Relaxed structures: RuNiSi4

Films of RuNiSi4 with (101) faces were cut to different thicknesses. Each has the bulk's composition, and bare surfaces. Indices refer to the conventional cell of the ordered crystal (P4/mmm). On the cubic axes of the simpler crystal in which Ni and Ru aren't told apart, (101) is of the type {111}. The in-plane lattice was held at the bulk's, and all atoms relaxed.

RuNiSi4 (P4/mmm), relaxed in r2SCAN:
{"group": "P4/mmm", "cell": {"a": 3.832, "c": 5.666}, "sites": [["Ni", "1d", 0.5, 0.5, 0.5], ["Ru", "1a", 0, 0, 0], ["Si", "4i", 0, 0.5, 0.2639]]}

RuNiSi4 (P4/mmm), relaxed in r2SCAN+rVV10:
{"group": "P4/mmm", "cell": {"a": 3.822, "c": 5.663}, "sites": [["Ni", "1d", 0.5, 0.5, 0.5], ["Ru", "1a", 0, 0, 0], ["Si", "4i", 0, 0.5, 0.264]]}

The (101) surface of RuNiSi4 (P4/mmm), 6.4 Å film, relaxed in r2SCAN:
12
Lattice="6.8396 0 0 0 3.8318 0 0 0 17.848" pbc="T T F"
Si 0.266 0 6.698
Si 3.425 1.916 6.691
Ru 4.738 0 7.258
Ni 1.304 1.916 7.42
Si 5.933 1.916 8.137
Si 2.436 0 8.19
Si 4.734 0 9.658
Si 1.237 1.916 9.711
Ni 5.865 1.916 10.428
Ru 2.432 0 10.59
Si 0.064 0 11.15
Si 3.744 1.916 11.157

The (101) surface of RuNiSi4 (P4/mmm), 6.4 Å film, relaxed in r2SCAN+rVV10:
12
Lattice="6.8321 0 0 0 3.8219 0 0 0 17.848" pbc="T T F"
Si 0.264 0 6.694
Si 3.418 1.911 6.684
Ru 4.732 0 7.256
Ni 1.302 1.911 7.42
Si 5.926 1.911 8.14
Si 2.433 0 8.193
Si 4.728 0 9.655
Si 1.236 1.911 9.708
Ni 5.86 1.911 10.428
Ru 2.43 0 10.592
Si 0.066 0 11.154
Si 3.744 1.911 11.164

The (101) surface of RuNiSi4 (P4/mmm), 9.5 Å film, relaxed in r2SCAN:
18
Lattice="6.8396 0 0 0 3.8318 0 0 0 21.0235" pbc="T T F"
Si 0.322 0 6.676
Si 3.507 1.916 6.657
Ru 4.831 0 7.22
Ni 1.361 1.916 7.413
Si 2.507 0 8.085
Si 5.988 1.916 8.197
Si 4.812 0 9.642
Si 1.255 1.916 9.713
Ru 2.5 0 10.512
Ni 5.92 1.916 10.512
Si 3.745 1.916 11.31
Si 0.188 0 11.381
Si 5.851 1.916 12.826
Si 2.493 0 12.939
Ni 3.639 1.916 13.611
Ru 0.169 0 13.804
Si 4.678 0 14.348
Si 1.493 1.916 14.367

The (101) surface of RuNiSi4 (P4/mmm), 9.5 Å film, relaxed in r2SCAN+rVV10:
18
Lattice="6.8321 0 0 0 3.8219 0 0 0 21.0235" pbc="T T F"
Si 3.495 1.911 6.649
Si 0.32 0 6.669
Ru 4.823 0 7.219
Ni 1.354 1.911 7.409
Si 2.501 0 8.089
Si 5.977 1.911 8.2
Si 4.806 0 9.64
Si 1.253 1.911 9.707
Ru 2.497 0 10.512
Ni 5.913 1.911 10.512
Si 3.741 1.911 11.317
Si 0.189 0 11.383
Si 5.849 1.911 12.823
Si 2.493 0 12.935
Ni 3.64 1.911 13.614
Ru 0.171 0 13.805
Si 4.674 0 14.355
Si 1.5 1.911 14.374

The (101) surface of RuNiSi4 (P4/mmm), 12.7 Å film, relaxed in r2SCAN (doubtful: the cells may differ in a second way, such as a distortion that only some of them made, so their differences needn't come from the stated change):
24
Lattice="6.8396 0 0 0 3.8318 0 0 0 24.1991" pbc="T T F"
Si 0.09 0 6.735
Si 3.302 1.916 6.71
Ru 4.566 0 7.356
Ni 1.168 1.916 7.473
Si 2.273 0 8.243
Si 5.792 1.916 8.152
Si 4.501 0 9.722
Si 1.108 1.916 9.736
Ni 5.678 1.916 10.45
Ru 2.246 0 10.79
Si 6.726 0 11.115
Si 3.629 1.916 11.393
Si 6.041 1.916 12.807
Si 2.944 0 13.084
Ru 0.584 0 13.409
Ni 3.991 1.916 13.749
Si 5.169 0 14.477
Si 1.722 1.916 14.463
Si 0.557 0 15.956
Si 3.878 1.916 16.047
Ni 1.662 1.916 16.726
Ru 5.104 0 16.843
Si 2.74 0 17.464
Si 6.368 1.916 17.489

The (101) surface of RuNiSi4 (P4/mmm), 12.7 Å film, relaxed in r2SCAN+rVV10 (doubtful: the cells may differ in a second way, such as a distortion that only some of them made, so their differences needn't come from the stated change):
24
Lattice="6.8321 0 0 0 3.8219 0 0 0 24.1991" pbc="T T F"
Si 0.084 0 6.736
Si 3.288 1.911 6.707
Ru 4.555 0 7.357
Ni 1.16 1.911 7.478
Si 2.265 0 8.249
Si 5.779 1.911 8.159
Si 4.489 0 9.723
Si 1.103 1.911 9.739
Ni 5.667 1.911 10.452
Ru 2.24 0 10.794
Si 6.714 0 11.116
Si 3.624 1.911 11.396
Si 6.035 1.911 12.803
Si 2.945 0 13.083
Ru 0.587 0 13.405
Ni 3.992 1.911 13.748
Si 5.169 0 14.476
Si 1.724 1.911 14.461
Si 0.561 0 15.95
Si 3.88 1.911 16.04
Ni 1.667 1.911 16.721
Ru 5.104 0 16.842
Si 2.743 0 17.463
Si 6.371 1.911 17.492

The (101) surface of RuNiSi4 (P4/mmm), 15.9 Å film, relaxed in r2SCAN (doubtful: the cells may differ in a second way, such as a distortion that only some of them made, so their differences needn't come from the stated change):
30
Lattice="6.8396 0 0 0 3.8318 0 0 0 27.3746" pbc="T T F"
Si 3.117 1.916 6.733
Si 6.746 0 6.761
Ru 4.396 0 7.366
Ni 0.984 1.916 7.502
Si 2.094 0 8.249
Si 5.612 1.916 8.213
Si 4.342 0 9.73
Si 0.903 1.916 9.766
Ni 5.504 1.916 10.52
Ru 2.042 0 10.787
Si 6.56 0 11.246
Si 3.411 1.916 11.359
Si 5.879 1.916 12.834
Si 2.66 0 13.069
Ru 0.33 0 13.687
Ni 3.75 1.916 13.687
Si 4.84 0 14.305
Si 1.621 1.916 14.541
Si 4.088 1.916 16.016
Si 0.94 0 16.129
Ru 5.457 0 16.588
Ni 1.996 1.916 16.855
Si 3.157 0 17.645
Si 6.597 1.916 17.608
Si 5.405 0 19.126
Si 1.887 1.916 19.162
Ni 6.516 1.916 19.873
Ru 3.104 0 20.008
Si 0.754 0 20.614
Si 4.382 1.916 20.642

The (101) surface of RuNiSi4 (P4/mmm), 15.9 Å film, relaxed in PBEsol (doubtful: the cells may differ in a second way, such as a distortion that only some of them made, so their differences needn't come from the stated change):
30
Lattice="6.8257 0 0 0 3.8402 0 0 0 27.3746" pbc="T T F"
Si 3.125 1.92 6.746
Si 6.731 0 6.773
Ru 4.384 0 7.385
Ni 0.982 1.92 7.505
Si 5.596 1.92 8.224
Si 2.086 0 8.266
Si 4.327 0 9.746
Si 0.902 1.92 9.777
Ni 5.484 1.92 10.528
Ru 2.027 0 10.795
Si 6.534 0 11.256
Si 3.389 1.92 11.364
Si 5.877 1.92 12.843
Si 2.653 0 13.075
Ru 0.329 0 13.687
Ni 3.742 1.92 13.687
Si 4.831 0 14.3
Si 1.608 1.92 14.531
Si 4.095 1.92 16.01
Si 0.95 0 16.119
Ru 5.457 0 16.579
Ni 2.001 1.92 16.846
Si 3.158 0 17.629
Si 6.583 1.92 17.597
Si 5.398 0 19.108
Si 1.888 1.92 19.151
Ni 6.502 1.92 19.87
Ru 3.1 0 19.99
Si 0.754 0 20.602
Si 4.359 1.92 20.628

The (101) surface of RuNiSi4 (P4/mmm), 15.9 Å film, relaxed in r2SCAN+rVV10 (doubtful: the cells may differ in a second way, such as a distortion that only some of them made, so their differences needn't come from the stated change):
30
Lattice="6.8321 0 0 0 3.8219 0 0 0 27.3746" pbc="T T F"
Si 3.1 1.911 6.736
Si 6.726 0 6.767
Ru 4.379 0 7.375
Ni 0.97 1.911 7.512
Si 5.595 1.911 8.224
Si 2.082 0 8.262
Si 4.324 0 9.737
Si 0.891 1.911 9.773
Ni 5.487 1.911 10.526
Ru 2.028 0 10.798
Si 6.542 0 11.25
Si 3.399 1.911 11.365
Si 5.871 1.911 12.835
Si 2.656 0 13.073
Ru 0.33 0 13.687
Ni 3.746 1.911 13.687
Si 4.835 0 14.302
Si 1.62 1.911 14.539
Si 4.092 1.911 16.009
Si 0.949 0 16.124
Ru 5.463 0 16.576
Ni 2.004 1.911 16.848
Si 3.168 0 17.637
Si 6.6 1.911 17.602
Si 5.41 0 19.113
Si 1.897 1.911 19.151
Ni 6.521 1.911 19.863
Ru 3.113 0 20
Si 0.765 0 20.608
Si 4.392 1.911 20.639
